Relaxed structures: LaYAl2O6

A uniaxial stress strained LaYAl2O6 along [100]. Positive strain is tensile. The atoms and the rest of the lattice relaxed, so that the only stress is the imposed one.

LaYAl2O6 (I-42m), -1.6% uniaxial strain along [100], relaxed in PBE (VASP):
{"group": "I222", "cell": {"a": 5.232, "b": 5.327, "c": 7.643}, "sites": [["Al", "4j", 0, 0.5, 0.2502], ["La", "2c", 0, 0, 0.5], ["O", "2b", 0, 0.5, 0.5], ["O", "2d", 0, 0.5, 0], ["O", "8k", 0.1989, 0.1991, 0.762], ["Y", "2a", 0, 0, 0]]}

LaYAl2O6 (I-42m), -0.8% uniaxial strain along [100], relaxed in PBE (VASP):
{"group": "I222", "cell": {"a": 5.275, "b": 5.322, "c": 7.621}, "sites": [["Al", "4j", 0, 0.5, 0.2501], ["La", "2c", 0, 0, 0.5], ["O", "2b", 0, 0.5, 0.5], ["O", "2d", 0, 0.5, 0], ["O", "8k", 0.1991, 0.1992, 0.7619], ["Y", "2a", 0, 0, 0]]}

LaYAl2O6 (I-42m), +0.8% uniaxial strain along [100], relaxed in PBE (VASP):
{"group": "I222", "cell": {"a": 5.313, "b": 5.36, "c": 7.58}, "sites": [["Al", "4j", 0, 0.5, 0.2501], ["La", "2c", 0, 0, 0.5], ["O", "2b", 0, 0.5, 0.5], ["O", "2d", 0, 0.5, 0], ["O", "8k", 0.1992, 0.1992, 0.2383], ["Y", "2a", 0, 0, 0]]}

LaYAl2O6 (I-42m), +1.6% uniaxial strain along [100], relaxed in PBE (VASP):
{"group": "I222", "cell": {"a": 5.309, "b": 5.402, "c": 7.561}, "sites": [["Al", "4j", 0, 0.5, 0.2501], ["La", "2c", 0, 0, 0.5], ["O", "2b", 0, 0.5, 0.5], ["O", "2d", 0, 0.5, 0], ["O", "8k", 0.1991, 0.1991, 0.2383], ["Y", "2a", 0, 0, 0]]}

LaYAl2O6 (I-42m), +1.6% uniaxial strain along [100], other dimensions held, relaxed in PBE (VASP):
{"group": "I222", "cell": {"a": 5.317, "b": 5.402, "c": 7.601}, "sites": [["Al", "4j", 0, 0.5, 0.2501], ["La", "2c", 0, 0, 0.5], ["O", "2b", 0, 0.5, 0.5], ["O", "2d", 0, 0.5, 0], ["O", "8k", 0.1987, 0.1986, 0.2383], ["Y", "2a", 0, 0, 0]]}
